Relaxed structures: CsBiNb2O7

The amount of S in CsBiNb2O7 was varied, by putting it in place of one O atom (site 4 of 4) in cells of 44 and 22 atoms. In each cell the atoms and the lattice relaxed.

CsBiNb2O7 (Pmc21), relaxed in HSE06:
{"group": "Pmc2_1", "cell": {"a": 11.581, "b": 5.419, "c": 5.502}, "sites": [["Bi", "2b", 0.5, 0.2184, 0.0627], ["Cs", "2a", 0, 0.2454, 0.9999], ["Nb", "4c", 0.2952, 0.2551, 0.4937], ["O", "2b", 0.5, 0.1805, 0.4548], ["O", "4c", 0.1444, 0.2712, 0.4964], ["O", "4c", 0.3207, 0.0485, 0.1789], ["O", "4c", 0.3404, 0.4723, 0.757]]}

S substituting for O (site 4 of 4) in CsBiNb2O7 (Pmc21), 3.57% S, relaxed in HSE06:
44
Lattice="0.0177 5.6268 5.7204 0.0219 -5.4116 5.5085 11.5571 -0.0045 0.0411" pbc="T T T"
O 3.749 0.368 0.898
O 7.948 0.198 1.041
O 5.848 0.969 2.48
Nb 3.278 1.281 2.525
O 1.539 1.366 2.596
Cs 11.483 -1.32 2.849
O 9.865 1.58 2.845
Nb 8.121 1.51 2.883
Bi 5.773 -1.116 3.167
O 3.682 -0.274 3.67
O 7.864 -0.156 3.904
O 3.871 -2.826 4.249
O 7.773 -2.824 4.209
O 7.657 2.72 4.285
S 4.022 2.49 4.42
O 5.755 -0.903 5.31
Cs 11.386 -4.064 5.537
O 1.698 -1.219 5.549
O 5.85 4.653 5.502
Nb 8.181 -1.262 5.598
O 9.923 -1.342 5.617
Nb 3.444 -1.244 5.588
Cs 0.09 1.5 5.634
O 9.932 4.088 5.638
Nb 8.19 4.205 5.684
Bi 6.072 -4.219 5.849
O 1.601 4.278 5.783
Nb 3.343 4.337 5.778
Bi 5.847 1.24 6.099
O 3.812 0.359 6.689
O 7.88 0.238 6.769
O 7.639 -2.592 6.943
O 3.792 -2.488 6.994
O 7.707 2.952 7.084
O 3.871 3.156 7.212
O 5.796 1.237 8.312
Cs 0.104 -1.186 8.36
O 9.939 1.628 8.416
O 1.725 1.643 8.458
Nb 8.192 1.597 8.487
Nb 3.472 1.65 8.521
Bi 5.763 -0.965 8.873
O 3.733 -0.067 9.498
O 7.9 -0.036 9.521

S substituting for O (site 4 of 4) in CsBiNb2O7 (Pmc21), 3.57% S, relaxed in PBEsol:
44
Lattice="0.0155 5.5672 5.6579 0.0233 -5.3892 5.4826 11.3947 -0.0084 0.0407" pbc="T T T"
O 3.615 0.446 0.799
O 7.883 0.253 1.02
O 5.714 0.922 2.455
Nb 3.225 1.25 2.51
O 1.473 1.41 2.595
Cs 11.339 -1.309 2.847
Nb 8.006 1.467 2.832
O 9.759 1.615 2.83
Bi 5.692 -1.197 3.102
O 3.552 -0.324 3.627
O 7.813 -0.221 3.828
O 7.635 -2.861 4.236
O 3.89 -2.848 4.245
O 7.472 2.635 4.294
S 3.97 2.428 4.404
O 5.689 -0.888 5.283
O 5.75 4.633 5.44
Cs 11.261 -4.064 5.516
O 1.636 -1.315 5.539
Nb 8.088 -1.281 5.547
O 9.843 -1.414 5.578
Nb 3.4 -1.258 5.554
Cs 0.086 1.449 5.599
O 9.827 3.992 5.605
Nb 8.074 4.181 5.637
O 1.518 4.177 5.737
Nb 3.274 4.291 5.703
Bi 5.897 -4.132 5.769
Bi 5.822 1.268 6.021
O 3.691 0.387 6.625
O 7.864 0.281 6.682
O 3.831 -2.46 6.991
O 7.483 -2.528 6.952
O 7.55 2.956 7.078
O 3.861 3.153 7.171
Cs 0.093 -1.202 8.321
O 5.738 1.175 8.272
Nb 8.102 1.532 8.409
Nb 3.413 1.576 8.411
O 9.864 1.632 8.358
O 1.651 1.655 8.388
Bi 5.697 -1.061 8.756
O 3.608 -0.146 9.375
O 7.865 -0.137 9.397

S substituting for O (site 4 of 4) in CsBiNb2O7 (Pmc21), 3.57% S, relaxed in r2SCAN:
44
Lattice="0.0131 5.6138 5.7033 0.0239 -5.4139 5.5066 11.5002 -0.0114 0.0387" pbc="T T T"
O 3.7 0.407 0.854
O 7.939 0.231 1.02
O 5.802 0.948 2.477
Nb 3.243 1.272 2.525
O 1.492 1.38 2.59
Cs 11.409 -1.315 2.836
O 9.852 1.599 2.849
Nb 8.098 1.493 2.87
Bi 5.745 -1.151 3.14
O 3.624 -0.31 3.646
O 7.868 -0.204 3.862
O 7.749 -2.867 4.24
O 3.873 -2.856 4.263
O 7.593 2.668 4.312
S 3.965 2.459 4.436
O 5.734 -0.896 5.302
Cs 11.349 -4.067 5.524
O 1.652 -1.275 5.546
O 5.813 4.659 5.481
O 9.922 -1.369 5.62
Nb 3.412 -1.258 5.58
Nb 8.168 -1.278 5.584
Cs 0.088 1.474 5.614
O 9.913 4.054 5.636
Nb 8.161 4.2 5.674
Bi 6.006 -4.191 5.829
O 1.54 4.264 5.786
Nb 3.295 4.331 5.759
Bi 5.84 1.249 6.073
O 7.885 0.268 6.725
O 3.75 0.37 6.67
O 7.593 -2.562 6.97
O 3.804 -2.477 7.011
O 7.655 2.969 7.106
O 3.855 3.17 7.218
O 5.776 1.199 8.305
Cs 0.109 -1.186 8.361
O 9.936 1.615 8.39
O 1.67 1.652 8.441
Nb 3.429 1.622 8.487
Nb 8.178 1.563 8.464
Bi 5.733 -1.008 8.838
O 3.669 -0.108 9.456
O 7.903 -0.102 9.465

S substituting for O (site 4 of 4) in CsBiNb2O7 (Pmc21), 7.14% S, relaxed in HSE06:
22
Lattice="-0.015 5.6231 0.2242 0.0438 0.2274 5.7213 11.5315 -0.0315 0.0913" pbc="T T T"
O 1.586 4.41 0.229
Nb 3.323 4.39 0.243
Bi 6.079 1.15 0.462
O 7.985 0.073 1.137
O 3.788 0.299 1.123
O 7.664 2.818 1.5
O 3.682 3.085 1.679
O 5.88 1.094 2.632
O 1.589 1.434 2.705
Nb 3.324 1.447 2.652
Nb 8.108 1.626 3.049
O 9.856 1.657 2.955
Cs 11.498 4.317 3.097
Bi 5.721 4.58 3.585
O 3.692 5.476 4.132
O 7.869 5.567 4.264
O 7.708 2.848 4.435
S 3.973 2.612 4.669
O 5.814 4.841 5.713
Cs 11.411 1.597 5.829
O 9.946 4.283 5.848
Nb 8.208 4.431 5.924

S substituting for O (site 4 of 4) in CsBiNb2O7 (Pmc21), 7.14% S, relaxed in PBEsol:
22
Lattice="-0.0125 5.5986 0.1956 0.04 0.1991 5.6754 11.3725 -0.0267 0.0842" pbc="T T T"
O 1.506 4.325 0.203
Nb 3.263 4.348 0.224
Bi 5.977 1.184 0.41
O 3.684 0.371 1.019
O 7.936 0.118 1.16
O 7.531 2.844 1.51
O 3.655 3.105 1.679
O 5.761 1.078 2.616
Nb 3.271 1.404 2.631
O 1.517 1.447 2.702
O 9.773 1.663 2.924
Nb 8.011 1.586 2.994
Cs 11.368 4.278 3.068
Bi 5.671 4.501 3.486
O 3.585 5.407 4.029
O 7.795 5.501 4.186
O 7.573 2.804 4.411
S 3.95 2.582 4.613
O 5.732 4.801 5.647
Cs 11.267 1.549 5.783
O 9.852 4.203 5.781
Nb 8.104 4.401 5.87

S substituting for O (site 4 of 4) in CsBiNb2O7 (Pmc21), 7.14% S, relaxed in r2SCAN:
22
Lattice="-0.0158 5.6236 0.2103 0.0408 0.2136 5.7133 11.469 -0.0333 0.0858" pbc="T T T"
O 1.53 4.384 0.217
Nb 3.281 4.378 0.23
Bi 6.033 1.17 0.445
O 7.972 0.108 1.134
O 3.742 0.322 1.088
O 7.616 2.846 1.522
O 3.665 3.101 1.686
O 5.836 1.079 2.638
O 1.532 1.443 2.702
Nb 3.282 1.433 2.651
O 9.848 1.649 2.936
Nb 8.089 1.601 3.03
Cs 11.423 4.32 3.076
Bi 5.698 4.559 3.541
O 3.635 5.443 4.086
O 7.859 5.521 4.217
O 7.676 2.807 4.451
S 3.935 2.591 4.661
O 5.783 4.839 5.685
Cs 11.37 1.584 5.797
O 9.928 4.26 5.847
Nb 8.179 4.422 5.912
